Relaxed structures: MgTe

Biaxial strain was applied to MgTe in the (0001) plane. Positive strain is tensile. The atoms and the rest of the lattice relaxed, so that the only stress is the imposed one.

MgTe (P63/mmc), relaxed in HSE06 (VASP):
{"group": "P6_3/mmc", "cell": {"a": 4.196, "c": 6.83}, "sites": [["Mg", "2a", 0, 0, 0], ["Te", "2c", "1/3", "2/3", 0.25]]}

MgTe (P63/mmc), relaxed in TPSS (VASP):
{"group": "P6_3/mmc", "cell": {"a": 4.217, "c": 6.898}, "sites": [["Mg", "2a", 0, 0, 0], ["Te", "2c", "1/3", "2/3", 0.25]]}

MgTe (P63/mmc), relaxed in M06-SX (VASP):
{"group": "P6_3/mmc", "cell": {"a": 4.187, "c": 6.832}, "sites": [["Mg", "2a", 0, 0, 0], ["Te", "2c", "1/3", "2/3", 0.25]]}

MgTe (P63/mmc), relaxed in LDA (SIESTA):
{"group": "P6_3/mmc", "cell": {"a": 4.172, "c": 6.78}, "sites": [["Mg", "2a", 0, 0, 0], ["Te", "2c", "1/3", "2/3", 0.25]]}

MgTe (P63/mmc), +1.5% biaxial strain in the (0001) plane, relaxed in HSE06 (VASP):
{"group": "P6_3/mmc", "cell": {"a": 4.259, "c": 6.774}, "sites": [["Mg", "2a", 0, 0, 0], ["Te", "2c", "1/3", "2/3", 0.25]]}

MgTe (P63/mmc), +1.5% biaxial strain in the (0001) plane, relaxed in PBEsol (VASP):
{"group": "P6_3/mmc", "cell": {"a": 4.242, "c": 6.752}, "sites": [["Mg", "2a", 0, 0, 0], ["Te", "2c", "1/3", "2/3", 0.25]]}

MgTe (P63/mmc), +1.5% biaxial strain in the (0001) plane, relaxed in TPSS (VASP):
{"group": "P6_3/mmc", "cell": {"a": 4.281, "c": 6.841}, "sites": [["Mg", "2a", 0, 0, 0], ["Te", "2c", "1/3", "2/3", 0.25]]}

MgTe (P63/mmc), +1.5% biaxial strain in the (0001) plane, relaxed in M06-SX (VASP):
{"group": "P6_3/mmc", "cell": {"a": 4.25, "c": 6.778}, "sites": [["Mg", "2a", 0, 0, 0], ["Te", "2c", "1/3", "2/3", 0.25]]}

MgTe (P63/mmc), +1.5% biaxial strain in the (0001) plane, relaxed in LDA (SIESTA):
{"group": "P6_3/mmc", "cell": {"a": 4.234, "c": 6.721}, "sites": [["Mg", "2a", 0, 0, 0], ["Te", "2c", "1/3", "2/3", 0.25]]}

MgTe (P63/mmc), +3% biaxial strain in the (0001) plane, relaxed in HSE06 (VASP):
{"group": "P6_3/mmc", "cell": {"a": 4.322, "c": 6.716}, "sites": [["Mg", "2a", 0, 0, 0], ["Te", "2c", "1/3", "2/3", 0.25]]}

MgTe (P63/mmc), +3% biaxial strain in the (0001) plane, relaxed in PBEsol (VASP):
{"group": "P6_3/mmc", "cell": {"a": 4.305, "c": 6.694}, "sites": [["Mg", "2a", 0, 0, 0], ["Te", "2c", "1/3", "2/3", 0.25]]}

MgTe (P63/mmc), +3% biaxial strain in the (0001) plane, relaxed in r2SCAN (VASP):
{"group": "P6_3/mmc", "cell": {"a": 4.332, "c": 6.751}, "sites": [["Mg", "2a", 0, 0, 0], ["Te", "2c", "1/3", "2/3", 0.25]]}

MgTe (P63/mmc), +3% biaxial strain in the (0001) plane, relaxed in TPSS (VASP):
{"group": "P6_3/mmc", "cell": {"a": 4.344, "c": 6.786}, "sites": [["Mg", "2a", 0, 0, 0], ["Te", "2c", "1/3", "2/3", 0.25]]}

MgTe (P63/mmc), +3% biaxial strain in the (0001) plane, relaxed in M06-SX (VASP):
{"group": "P6_3/mmc", "cell": {"a": 4.313, "c": 6.728}, "sites": [["Mg", "2a", 0, 0, 0], ["Te", "2c", "1/3", "2/3", 0.25]]}

MgTe (P63/mmc), +3% biaxial strain in the (0001) plane, relaxed in LDA (SIESTA):
{"group": "P6_3/mmc", "cell": {"a": 4.297, "c": 6.661}, "sites": [["Mg", "2a", 0, 0, 0], ["Te", "2c", "1/3", "2/3", 0.25]]}

MgTe (P63/mmc), +4.5% biaxial strain in the (0001) plane, relaxed in HSE06 (VASP):
{"group": "P6_3/mmc", "cell": {"a": 4.385, "c": 6.664}, "sites": [["Mg", "2a", 0, 0, 0], ["Te", "2c", "1/3", "2/3", 0.25]]}

MgTe (P63/mmc), +4.5% biaxial strain in the (0001) plane, relaxed in PBEsol (VASP):
{"group": "P6_3/mmc", "cell": {"a": 4.368, "c": 6.637}, "sites": [["Mg", "2a", 0, 0, 0], ["Te", "2c", "1/3", "2/3", 0.25]]}

MgTe (P63/mmc), +4.5% biaxial strain in the (0001) plane, relaxed in r2SCAN (VASP):
{"group": "P6_3/mmc", "cell": {"a": 4.395, "c": 6.701}, "sites": [["Mg", "2a", 0, 0, 0], ["Te", "2c", "1/3", "2/3", 0.25]]}

MgTe (P63/mmc), +4.5% biaxial strain in the (0001) plane, relaxed in TPSS (VASP):
{"group": "P6_3/mmc", "cell": {"a": 4.407, "c": 6.733}, "sites": [["Mg", "2a", 0, 0, 0], ["Te", "2c", "1/3", "2/3", 0.25]]}

MgTe (P63/mmc), +4.5% biaxial strain in the (0001) plane, relaxed in M06-SX (VASP):
{"group": "P6_3/mmc", "cell": {"a": 4.376, "c": 6.677}, "sites": [["Mg", "2a", 0, 0, 0], ["Te", "2c", "1/3", "2/3", 0.25]]}

MgTe (P63/mmc), +4.5% biaxial strain in the (0001) plane, relaxed in LDA (SIESTA):
{"group": "P6_3/mmc", "cell": {"a": 4.359, "c": 6.606}, "sites": [["Mg", "2a", 0, 0, 0], ["Te", "2c", "1/3", "2/3", 0.25]]}

MgTe (P63/mmc), +4.5% biaxial strain in the (0001) plane, other dimensions held, relaxed in HSE06 (VASP):
{"group": "P6_3/mmc", "cell": {"a": 4.385, "c": 6.83}, "sites": [["Mg", "2a", 0, 0, 0], ["Te", "2c", "1/3", "2/3", 0.25]]}

MgTe (P63/mmc), +4.5% biaxial strain in the (0001) plane, other dimensions held, relaxed in PBEsol (VASP):
{"group": "P6_3/mmc", "cell": {"a": 4.368, "c": 6.813}, "sites": [["Mg", "2a", 0, 0, 0], ["Te", "2c", "1/3", "2/3", 0.25]]}

MgTe (P63/mmc), +4.5% biaxial strain in the (0001) plane, other dimensions held, relaxed in r2SCAN (VASP):
{"group": "P6_3/mmc", "cell": {"a": 4.395, "c": 6.856}, "sites": [["Mg", "2a", 0, 0, 0], ["Te", "2c", "1/3", "2/3", 0.25]]}

MgTe (P63/mmc), +4.5% biaxial strain in the (0001) plane, other dimensions held, relaxed in TPSS (VASP):
{"group": "P6_3/mmc", "cell": {"a": 4.407, "c": 6.898}, "sites": [["Mg", "2a", 0, 0, 0], ["Te", "2c", "1/3", "2/3", 0.25]]}

MgTe (P63/mmc), +4.5% biaxial strain in the (0001) plane, other dimensions held, relaxed in M06-SX (VASP):
{"group": "P6_3/mmc", "cell": {"a": 4.376, "c": 6.832}, "sites": [["Mg", "2a", 0, 0, 0], ["Te", "2c", "1/3", "2/3", 0.25]]}

MgTe (P63/mmc), +4.5% biaxial strain in the (0001) plane, other dimensions held, relaxed in LDA (SIESTA):
{"group": "P6_3/mmc", "cell": {"a": 4.359, "c": 6.78}, "sites": [["Mg", "2a", 0, 0, 0], ["Te", "2c", "1/3", "2/3", 0.25]]}
